Relaxed structures: CdZnSiGeAs4

In CdZnSiGeAs4, one Ge atom in 5 was replaced by Ga or Bi. All runs used one cell of 40 atoms, in which the atoms and the lattice relaxed.

CdZnSiGeAs4 (I-4), relaxed in PBEsol:
{"group": "I-4", "cell": {"a": 5.754, "c": 11.124}, "sites": [["As", "8g", 0.2316, 0.7551, 0.6328], ["Cd", "2a", 0, 0, 0], ["Ge", "2b", 0, 0, 0.5], ["Si", "2d", 0, 0.5, 0.75], ["Zn", "2c", 0, 0.5, 0.25]]}

Ga substituting for Ge in CdZnSiGeAs4 (I-4), 1 in 5, relaxed in r2SCAN:
{"group": "I-4", "cell": {"a": 12.899, "c": 11.18}, "sites": [["As", "8g", 0.0407, 0.6473, 0.8688], ["As", "8g", 0.0477, 0.1595, 0.1326], ["As", "8g", 0.0523, 0.1393, 0.6344], ["As", "8g", 0.059, 0.6526, 0.3667], ["As", "8g", 0.2427, 0.2496, 0.8688], ["Cd", "2a", 0, 0, 0], ["Cd", "8g", 0.0983, 0.2978, 0.5024], ["Ga", "2b", 0, 0, 0.5], ["Ge", "8g", 0.1007, 0.3004, 0.0005], ["Si", "2d", 0, 0.5, 0.75], ["Si", "8g", 0.102, 0.8006, 0.249], ["Zn", "2c", 0, 0.5, 0.25], ["Zn", "8g", 0.0978, 0.7996, 0.7503]]}

Ga substituting for Ge in CdZnSiGeAs4 (I-4), 1 in 5, relaxed in PBEsol:
{"group": "I-4", "cell": {"a": 12.839, "c": 11.163}, "sites": [["As", "8g", 0.0418, 0.6478, 0.8689], ["As", "8g", 0.0483, 0.1584, 0.1328], ["As", "8g", 0.0517, 0.1402, 0.6341], ["As", "8g", 0.0579, 0.6522, 0.3667], ["As", "8g", 0.2439, 0.25, 0.8688], ["Cd", "2a", 0, 0, 0], ["Cd", "8g", 0.0983, 0.298, 0.5025], ["Ga", "2b", 0, 0, 0.5], ["Ge", "8g", 0.1008, 0.3003, 0.0006], ["Si", "2d", 0, 0.5, 0.75], ["Si", "8g", 0.102, 0.8006, 0.249], ["Zn", "2c", 0, 0.5, 0.25], ["Zn", "8g", 0.0979, 0.7994, 0.7504]]}

Bi substituting for Ge in CdZnSiGeAs4 (I-4), 1 in 5, relaxed in r2SCAN:
{"group": "I-4", "cell": {"a": 12.976, "c": 11.334}, "sites": [["As", "8g", 0.0395, 0.6454, 0.8701], ["As", "8g", 0.0459, 0.1609, 0.1298], ["As", "8g", 0.057, 0.1539, 0.6528], ["As", "8g", 0.06, 0.6526, 0.3653], ["As", "8g", 0.2457, 0.2517, 0.8717], ["Bi", "2b", 0, 0, 0.5], ["Cd", "2a", 0, 0, 0], ["Cd", "8g", 0.0963, 0.3005, 0.5011], ["Ge", "8g", 0.1015, 0.3013, 0.0003], ["Si", "2d", 0, 0.5, 0.75], ["Si", "8g", 0.1038, 0.7952, 0.2423], ["Zn", "2c", 0, 0.5, 0.25], ["Zn", "8g", 0.1028, 0.7986, 0.7586]]}

Bi substituting for Ge in CdZnSiGeAs4 (I-4), 1 in 5, relaxed in PBEsol:
{"group": "I-4", "cell": {"a": 12.921, "c": 11.304}, "sites": [["As", "8g", 0.0407, 0.6462, 0.8695], ["As", "8g", 0.0463, 0.1596, 0.13], ["As", "8g", 0.0562, 0.1551, 0.6518], ["As", "8g", 0.0589, 0.6519, 0.3655], ["As", "8g", 0.2463, 0.2516, 0.8711], ["Bi", "2b", 0, 0, 0.5], ["Cd", "2a", 0, 0, 0], ["Cd", "8g", 0.0968, 0.301, 0.5006], ["Ge", "8g", 0.1013, 0.301, 0.0001], ["Si", "2d", 0, 0.5, 0.75], ["Si", "8g", 0.1031, 0.7953, 0.2431], ["Zn", "2c", 0, 0.5, 0.25], ["Zn", "8g", 0.1034, 0.7988, 0.7582]]}
